Monoclinic Ba2Hg2PBiO from first principles

This crystal was built from Ba2Zn2PAsO (Cm) by replacing As by Sb, then replacing Sb by Bi, then replacing Zn by Hg.

Method
r2SCAN: meta-GGA DFT (VASP), gave the structure
PBEsol: plane-wave DFT (GPAW), relaxed for itself

Computing times, on virtual CPUs of a shared Intel Xeon server
Method | k-points | One run
r2SCAN (VASP) | 10×10×6 | not given
r2SCAN (GPAW) | 10×10×6 | 51 min on 8 CPUs
PBEsol (GPAW) | 10×10×6 | 12 min on 8 CPUs
HSE06 (VASP) | 6×6×4 | not given
One run is the wall time to compute the 7-atom cell from scratch, at fixed geometry with those k-points, plus any analysis of its bands, orbitals and charges, which differs between methods.

An atom moved by 1.9 Å as the cell relaxed, so its bonds may not be those that it was built with. The cell's proportions changed by 35% as it relaxed. The formation energy's elemental references include orthorhombic P. The density of states is a broadened average over interpolated bands, and can be 20% or more from the value at the Fermi level itself.

Structure
The crystal is monoclinic (Cm). Its primitive cell in POSCAR format:
Ba2Hg2PBiO
1.0
6.4421 -2.2456 0.9314
6.4419 2.2459 0.9313
-3.2264 0 6.6846
O P Hg Bi Ba
1 1 2 1 2
Direct
0.8911 0.1768 0.3693
0.5659 0.8516 0.0743
0.1118 0.3975 0.9437
0.7091 0.9949 0.4014
0.2227 0.5084 0.6584
0.861 0.1467 0.0379
0.4665 0.7522 0.5261

Properties
Property | r2SCAN | PBEsol
Formation energy (eV/atom) | −1.072 | −0.958
Volume per atom (Å³) | 29.56 | 28.70
Density of states at E_F (states/eV per atom) | 0.06 | 0.08

It has no band gap in r2SCAN. The machine-learned potential SevenNet-0 has no result, as it relaxes the crystal to another structure.